Trigonal LiPdCrF6 from first principles

The starting structure is that of LiPdGaF6 (P-31c), with Ga replaced by Cr.

VASP relaxed the atoms and the lattice in PBE+U, with PBE PAW potentials (Li_sv, F, Cr_pv, Pd), a 520 eV cutoff, Gaussian smearing of 0.05 eV, U = 3.7 eV on Cr d and 5×5×3 k-points along the computed cell's own vectors. r2SCAN was run once at that geometry, with no U, from the same starting spins. Its potential for Cr has the 3p shell in the core. The spins are collinear and spin–orbit coupling is left out, so no moment has an orbital part. An atom's moment is the part within a sphere round it, so the atoms' moments needn't add up to the cell's. In a test, such moments on V to Ni lay typically 0.2 to 0.4 μB from measured ordered moments. In a test, a search of spin orders like the one below ended with antiparallel spins for three in four known antiferromagnets, and with parallel ones for seven in eight ferromagnets.

Computing times, on virtual CPUs of a shared server
Method | k-points | Work | Runs | Total CPU time
PBE+U (VASP) | 5×5×3 | 1 cell of 18 atoms, relaxed | 3 | 1.8 h
r2SCAN (VASP) | 5×5×3 | 1 cell of 18 atoms, fixed geometry | 1 | 4.4 h
A total includes any relaxation, mostly from another method's geometry, and further runs for band edges, spin states, other properties or references, whose cells and meshes can differ.

The PBE+U formation energy is against the pure elements, each relaxed by the same method but with no U on Cr. It includes the fitted corrections of Wang et al. (2021) that the Materials Project uses: −0.462 eV for each F and −1.999 eV for each Cr. In a test on known compounds, such values lay typically 0.05 eV per atom from measured enthalpies, and over 0.18 in one case of ten. It doesn't show whether the crystal is stable against other compounds.

The crystal is trigonal, P-31c (No. 163), with a = 5.168 Å, c = 9.346 Å. These and the sites are of the conventional cell, and the computed one has 18 atoms.

Element | Site | Position | Spin moment in PBE+U (μB) | Spin moment in r2SCAN (μB)
Li | 2d | 2/3, 1/3, 1/4 | 0.00 | 0.00
F | 12i | 0.0120, 0.3587, 0.3644 | −0.07 | −0.05
Cr | 2c | 1/3, 2/3, 1/4 | 2.86 | 2.81
Pd | 2b | 0, 0, 0 | −1.50 | −1.58

Property | Method and value
Net spin moment of the 18-atom cell | PBE+U gives 2.00 μB, r2SCAN gives 2.00 μB
Formation energy | PBE+U gives −2.546 eV/atom
Volume | PBE+U gives 12.01 Å³ per atom

In PBE+U the state given has antiparallel spins that don't cancel, and a gap at the computed k-points. Its spins started with sizes of 4 μB on Cr. The crystal was first relaxed from a start with parallel spins, and one other pattern of signs was then tried at that geometry. The first state is the one given. The other had antiparallel spins that cancel, and lay 633 meV per atom of Cr above it. An order that wasn't tried may lie lower. The relaxation kept the symmetry of the atoms and their starting spins. Any distortions of under 0.02 Å were then averaged out.